Relaxed structures: Sc2IrO6

In Sc2IrO6, one Sc atom in 8 was replaced by Ti, Sr or Yb. All runs used one cell of 36 atoms, in which the atoms and the lattice relaxed.

Sr substituting for Sc in Sc2IrO6 (P42/mnm), 1 in 8, relaxed in r2SCAN:
36
Lattice="-4.7502 4.7502 0 -4.7911 -4.7911 0 4.7707 0.0204 9.5365" pbc="T T T"
Ir -4.771 -0.02 0.03
O -0.98 0.98 1.178
O -3.77 3.77 1.178
O -3.859 -0.932 1.5
O -5.682 0.891 1.5
Sc -2.396 -2.396 1.578
Sc -2.375 2.375 1.607
Sr 0 0 3.101
Sc -4.771 -0.02 3.161
O -3.222 -3.222 3.313
O -1.57 -1.57 3.313
O -6.265 -1.514 3.324
O -3.277 1.473 3.324
Ir -2.396 -2.396 4.784
O -3.742 -1.049 4.787
O -5.799 1.008 4.787
Ir -2.375 2.375 4.834
O 1.092 -1.092 4.977
O -1.092 1.092 4.977
O -1.468 -1.468 6.252
O -3.31 1.441 6.297
O 1.468 1.468 6.252
O -1.441 3.31 6.297
Sc -4.771 -0.02 6.363
Sc 0 0 6.501
Sc -2.396 -2.396 7.887
Sc -2.375 2.375 7.911
O -0.943 -3.848 8.015
O -3.848 -0.943 8.015
O 0.916 -0.916 8.103
O -0.916 0.916 8.103
Ir -4.771 -0.02 9.433
O -1.335 -1.335 9.535
O -3.414 1.336 9.49
O 1.335 1.335 9.535
O -1.336 3.414 9.49

Sr substituting for Sc in Sc2IrO6 (P42/mnm), 1 in 8, relaxed in PBEsol:
36
Lattice="-4.7425 4.7425 0 -4.7817 -4.7817 0 4.7621 0.0196 9.4638" pbc="T T T"
Ir -4.762 -0.02 0.028
O -0.979 0.979 1.172
O -3.763 3.763 1.172
O -3.849 -0.933 1.477
O -5.675 0.893 1.477
Sc -2.391 -2.391 1.566
Sc -2.371 2.371 1.596
Sc -4.762 -0.02 3.142
Sr 0 0 3.08
O -3.219 -3.219 3.287
O -1.563 -1.563 3.287
O -6.251 -1.508 3.308
O -3.274 1.469 3.308
O -3.746 -1.036 4.745
O -5.779 0.997 4.745
Ir -2.391 -2.391 4.752
Ir -2.371 2.371 4.804
O 1.078 -1.078 4.946
O -1.078 1.078 4.946
O -1.463 -1.463 6.197
O -3.307 1.436 6.245
O 1.463 1.463 6.197
O -1.436 3.307 6.245
Sc -4.762 -0.02 6.306
Sc 0 0 6.443
Sc -2.391 -2.391 7.838
Sc -2.371 2.371 7.852
O -0.943 -3.839 7.951
O -3.839 -0.943 7.951
O 0.918 -0.918 8.05
O -0.918 0.918 8.05
Ir -4.762 -0.02 9.361
O -3.402 1.341 9.418
O -1.341 3.402 9.418
O -1.345 -1.345 9.46
O 1.345 1.345 9.46

Yb substituting for Sc in Sc2IrO6 (P42/mnm), 1 in 8, relaxed in r2SCAN:
36
Lattice="-4.7386 4.7386 0 -4.7476 -4.7476 0 4.7431 0.0045 9.4432" pbc="T T T"
Ir -4.743 -0.005 0.012
O -0.944 0.944 1.359
O -3.794 3.794 1.359
O -3.829 -0.919 1.465
O -5.658 0.91 1.465
Sc -2.374 -2.374 1.575
Sc -2.369 2.369 1.615
Sc -4.743 -0.005 3.118
Yb 0 0 3.113
O -3.25 -3.25 3.262
O -6.204 -1.466 3.269
O -1.497 -1.497 3.262
O -3.282 1.457 3.269
Ir -2.374 -2.374 4.732
O -3.717 -1.03 4.731
O -5.769 1.021 4.731
Ir -2.369 2.369 4.742
O 1.045 -1.045 4.78
O -1.045 1.045 4.78
O -1.455 -1.455 6.183
O -3.291 1.447 6.195
O 1.455 1.455 6.183
O -1.447 3.291 6.195
Sc -4.743 -0.005 6.323
Sc 0 0 6.384
Sc -2.374 -2.374 7.83
Sc -2.369 2.369 7.825
O -0.922 -3.826 7.977
O -3.826 -0.922 7.977
O 0.918 -0.918 7.999
O -0.918 0.918 7.999
O -1.336 -1.336 9.44
Ir -4.743 -0.005 9.414
O -3.397 1.341 9.431
O 1.336 1.336 9.44
O -1.341 3.397 9.431

Yb substituting for Sc in Sc2IrO6 (P42/mnm), 1 in 8, relaxed in PBEsol:
36
Lattice="-4.7317 4.7317 0 -4.7403 -4.7403 0 4.736 0.0043 9.3746" pbc="T T T"
Ir -4.736 -0.004 0.012
O -0.945 0.945 1.342
O -3.787 3.787 1.342
O -3.821 -0.92 1.448
O -5.651 0.911 1.448
Sc -2.37 -2.37 1.559
Sc -2.366 2.366 1.599
Sc -4.736 -0.004 3.1
Yb 0 0 3.09
O -3.247 -3.247 3.241
O -1.493 -1.493 3.241
O -6.193 -1.461 3.253
O -3.279 1.453 3.253
Ir -2.37 -2.37 4.699
O -3.721 -1.019 4.695
O -5.751 1.011 4.695
Ir -2.366 2.366 4.71
O 1.034 -1.034 4.753
O -1.034 1.034 4.753
O -1.45 -1.45 6.133
O -3.289 1.443 6.145
O 1.45 1.45 6.133
O -1.443 3.289 6.145
Sc -4.736 -0.004 6.271
Sc 0 0 6.335
Sc -2.37 -2.37 7.779
Sc -2.366 2.366 7.772
O -0.922 -3.818 7.919
O -3.818 -0.922 7.919
O 0.919 -0.919 7.95
O -0.919 0.919 7.95
Ir -4.736 -0.004 9.343
O -1.345 -1.345 9.372
O -3.384 1.348 9.361
O 1.345 1.345 9.372
O -1.348 3.384 9.361
